Sc3Ru2IrAl3 (P-62m)

The starting structure is a calculated one from the Alexandria database (agm004504106).

Our DFT code relaxed the cell in r2SCAN, with our DFT code's soft PAW datasets, plane waves to 500 eV, Gaussian smearing of 0.1 eV. That geometry also served for the hybrid HSE06 (our DFT code). A copy was also relaxed with PBEsol (our DFT code) and the machine-learned potential PET-OMat-S.

Computing times, on virtual CPUs of a shared AMD EPYC server
Method | k-points | One run
r2SCAN (our DFT code) | 6×6×9 | 47 s on 1 CPU
r2SCAN (VASP) | 6×6×9 | not given
PBEsol (our DFT code) | 6×6×9 | 25 s on 1 CPU
r2SCAN+SOC (our DFT code) | 6×6×9 | 1.7 min on 1 CPU
HSE06 (our DFT code) | 6×6×9 | 63 s on 6 CPUs
PET-OMat-S | n/a | under 1 s on 1 CPU
One run is the wall time to compute the 9-atom cell from scratch, at fixed geometry with those k-points, plus any analysis of its bands, orbitals and charges, which differs between methods.

HSE06 tends to make a metal's bands too wide and its moments too large, so a GGA is often nearer to measurement. The density of states is a broadened average over interpolated bands, and can be 20% or more from the value at the Fermi level itself.

data_Sc3Ru2IrAl3
_symmetry_space_group_name_H-M 'P-62m'
_symmetry_Int_Tables_number 189
_cell_length_a 6.731
_cell_length_b 6.731
_cell_length_c 3.884
_cell_angle_alpha 90
_cell_angle_beta 90
_cell_angle_gamma 120
loop_
_atom_site_label
_atom_site_fract_x
_atom_site_fract_y
_atom_site_fract_z
Al1 0 0.7536 0.5
Sc1 0 0.4134 0
Ru1 0.3333 0.6667 0.5
Ir1 0 0 0

At 0 K, PBEsol finds no imaginary vibration at the zone centre.

Property | r2SCAN | HSE06 | PBEsol | PET-OMat-S
Formation energy (eV/atom) | −0.749 | n/a | −0.668 | −0.697
Volume per atom (Å³) | 16.94 | n/a | 16.67 | 17.17
Bulk modulus (GPa) | n/a | n/a | 138 | 127
Density of states at E_F (states/eV per atom) | 0.67 | 0.52 | 0.71 | n/a
Highest phonon at Γ (cm⁻¹) | n/a | n/a | 361 | 364

It has no band gap in r2SCAN. It has none in HSE06 either.